Trigonal Be2PbZnTe4 from first principles

Be2PbZnTe4 was built from Be2HgZnTe4 (P3m1; itself made from ZnTe by substitution) by replacing Hg by Pb.

HSE06: hybrid DFT (our DFT code), gave the structure
r2SCAN: meta-GGA DFT (our DFT code), relaxed for itself
HISS+SOC: hybrid DFT (our DFT code), relaxed for itself

Computing times, on virtual CPUs of a shared AMD EPYC server
Method | k-points | One run
HSE06 (our DFT code) | 7×7×2 | 73 s on 4 CPUs
r2SCAN (our DFT code) | 7×7×2 | 49 s on 1 CPU
MGGAC (VASP) | 7×7×2 | not given
r2SCAN+D3(BJ) (GPAW) | 7×7×2 | not given
HISS+SOC (our DFT code) | 4×4×1 | 3.8 min on 2 CPUs
One run is the wall time to compute the 8-atom cell from scratch, at fixed geometry with those k-points, plus any analysis of its bands, orbitals and charges, which differs between methods. Semilocal runs correct the energies, forces and stresses of HISS+SOC (our DFT code) for a coarse k-mesh, and a single run's time leaves them out.

A machine-learned potential finds that this structure, once disturbed, distorts and gains at least 38 meV per atom. HISS is a doubly range-separated hybrid on PBE, with exact exchange only at middle range.

The crystal is trigonal (P3m1). Its primitive cell in extended XYZ format, in Å:
8
Lattice="4.1643 0 0 -2.0821 3.6064 0 0 0 15.388" pbc="T T T"
Be 2.082 1.202 4.394
Be 0 2.404 7.62
Zn 2.082 1.202 11.067
Te 0 2.404 3.653
Te 2.082 1.202 6.901
Te 0 2.404 10.124
Te 2.082 1.202 13.77
Pb 0 2.404 0.176

At 0 K, HSE06 finds no imaginary vibration at the zone centre, though PBEsol in the program VASP finds a vibration that is very soft or unstable.

Band gap (eV): HSE06 gives 0.82, r2SCAN gives 0.55, HISS+SOC gives 0.59
Formation energy (eV/atom): HSE06 gives −0.375, r2SCAN gives −0.361
Volume per atom (Å³): HSE06 gives 28.89, r2SCAN gives 28.98, HISS+SOC gives 28.65
Harmonic-mean electron mass (m_e): r2SCAN gives 0.585
Harmonic-mean hole mass (m_e): r2SCAN gives 0.41
Highest TO phonon at Γ (cm⁻¹): HSE06 gives 433, r2SCAN gives 424, HISS+SOC gives 434

In HSE06 the gap is indirect. PBEsol in the program VASP disagrees on the band gap, giving 0.26 eV. PBEsol+U in our DFT code disagrees on the band gap, giving 0.27 eV.